Relaxed structures: Ti3Cu2Ga

Films of Ti3Cu2Ga with (110) faces were cut to different thicknesses. Each has the bulk's composition, and bare surfaces. The in-plane lattice was held at the bulk's, and all atoms relaxed.

The (110) surface of Ti3Cu2Ga (P4/mmm), 3.9 Å film, relaxed in r2SCAN:
12
Lattice="11.0508 0 0 0 3.9725 0 0 0 14.9654" pbc="T T F"
Ga 5.525 0 6.405
Ti 0 1.986 6.512
Ti 3.709 1.986 6.499
Ti 7.341 1.986 6.499
Cu 1.833 0 6.77
Cu 9.217 0 6.77
Cu 1.833 1.986 8.195
Cu 9.217 1.986 8.195
Ti 0 0 8.453
Ti 3.709 0 8.466
Ti 7.341 0 8.466
Ga 5.525 1.986 8.56

The (110) surface of Ti3Cu2Ga (P4/mmm), 3.9 Å film, relaxed in PBEsol:
12
Lattice="11.0372 0 0 0 3.9307 0 0 0 14.9654" pbc="T T F"
Ga 5.519 0 6.417
Ti 0 1.965 6.521
Ti 3.694 1.965 6.508
Ti 7.343 1.965 6.508
Cu 1.832 0 6.763
Cu 9.205 0 6.763
Cu 1.832 1.965 8.202
Cu 9.205 1.965 8.202
Ti 0 0 8.445
Ti 3.694 0 8.457
Ti 7.343 0 8.457
Ga 5.519 1.965 8.549

The (110) surface of Ti3Cu2Ga (P4/mmm), 5.9 Å film, relaxed in r2SCAN:
18
Lattice="11.0508 0 0 0 3.9725 0 0 0 16.9308" pbc="T T F"
Ga 5.525 0 6.372
Ti 0 1.986 6.46
Ti 3.576 1.986 6.509
Ti 7.475 1.986 6.509
Cu 1.782 0 6.703
Cu 9.269 0 6.703
Ti 0 0 8.465
Ti 3.685 0 8.465
Ti 7.366 0 8.465
Cu 1.784 1.986 8.465
Ga 5.525 1.986 8.465
Cu 9.267 1.986 8.465
Cu 1.782 0 10.227
Cu 9.269 0 10.227
Ti 3.576 1.986 10.421
Ti 7.475 1.986 10.421
Ti 0 1.986 10.471
Ga 5.525 0 10.559

The (110) surface of Ti3Cu2Ga (P4/mmm), 5.9 Å film, relaxed in PBEsol:
18
Lattice="11.0372 0 0 0 3.9307 0 0 0 16.9308" pbc="T T F"
Ga 5.519 0 6.388
Ti 0 1.965 6.495
Ti 3.569 1.965 6.534
Ti 7.468 1.965 6.534
Cu 1.791 0 6.71
Cu 9.246 0 6.71
Ti 0 0 8.465
Ti 3.679 0 8.465
Ti 7.358 0 8.465
Cu 1.792 1.965 8.465
Ga 5.519 1.965 8.465
Cu 9.246 1.965 8.465
Cu 1.791 0 10.221
Cu 9.246 0 10.221
Ti 0 1.965 10.436
Ti 3.569 1.965 10.397
Ti 7.468 1.965 10.397
Ga 5.519 0 10.543
